Monoclinic W2Sn2S3Se5 from first principles

W2Sn2S3Se5 was modelled from W2Mo2S3Se5 (Pm; itself made from WSe2 by substitution) by replacing Mo by Sn.

The geometry is from PBE+D3(BJ) (GPAW, 550 eV cutoff) under symmetry constraints.

Computing times, on virtual CPUs of a shared server
Method | k-points | One run
PBE+D3(BJ) (GPAW) | 6×10×3 | 2.9 min on 8 CPUs
r2SCAN+rVV10 (VASP) | 6×10×3 | not given
HSE06 (VASP) | 3×6×2 | not given
One run is the wall time to compute the 12-atom cell from scratch, at fixed geometry with those k-points, plus any analysis of its bands, orbitals and charges, which differs between methods.

The cell's proportions changed by 32% as it relaxed. The density of states is a broadened average over interpolated bands, and can be 20% or more from the value at the Fermi level itself. The formation energy's elemental references include the S8 molecule.

Property | PBE+D3(BJ)
Formation energy (eV/atom) | −0.299
Volume per atom (Å³) | 21.75
Density of states within 0.4 eV of E_F (states/eV per atom) | 0.38

It has no band gap in PBE+D3(BJ), and the states at the Fermi level are mainly W d and Se p.

The crystal is monoclinic (Pm). Its primitive cell in extended XYZ format, in Å:
12
Lattice="6.6856 0 0.044 0 3.4207 0 -0.0142 0 11.4114" pbc="T T T"
S 2.28 1.71 1.345
S 0.524 0 7.129
S 4.407 1.71 10.073
Se 2.226 1.71 4.513
Se 0.525 0 10.255
Se 6.166 0 1.214
Se 4.455 1.71 6.937
Se 6.116 0 4.432
Sn 2.165 1.71 8.497
Sn 4.45 1.71 2.897
W 1.367 0 2.81
W 5.345 0 8.629